Relaxed structures: TaWMoRu

In TaWMoRu, every Mo atom was replaced by Ti, V or Nb. Each began in the structure of TaWMoRu, and the atoms and the lattice relaxed within its symmetry.

TaWTiRu (F-43m), relaxed in r2SCAN (our DFT code):
{"group": "F-43m", "cell": {"a": 6.289}, "sites": [["Ru", "4a", 0, 0, 0], ["Ta", "4c", 0.25, 0.25, 0.25], ["Ti", "4b", 0, 0, 0.5], ["W", "4d", 0.25, 0.25, 0.75]]}

TaWVRu (F-43m), relaxed in r2SCAN (our DFT code):
{"group": "F-43m", "cell": {"a": 6.22}, "sites": [["Ru", "4a", 0, 0, 0], ["Ta", "4c", 0.25, 0.25, 0.25], ["V", "4b", 0, 0, 0.5], ["W", "4d", 0.25, 0.25, 0.75]]}

TaWVRu (F-43m), relaxed in AM05 (SIESTA):
{"group": "F-43m", "cell": {"a": 6.187}, "sites": [["Ru", "4a", 0, 0, 0], ["Ta", "4c", 0.25, 0.25, 0.25], ["V", "4b", 0, 0, 0.5], ["W", "4d", 0.25, 0.25, 0.75]]}

TaWTiRu (F-43m), held on the lattice of TaWMoRu, relaxed in r2SCAN (our DFT code):
{"group": "F-43m", "cell": {"a": 6.305}, "sites": [["Ru", "4a", 0, 0, 0], ["Ta", "4c", 0.25, 0.25, 0.25], ["Ti", "4b", 0, 0, 0.5], ["W", "4d", 0.25, 0.25, 0.75]]}
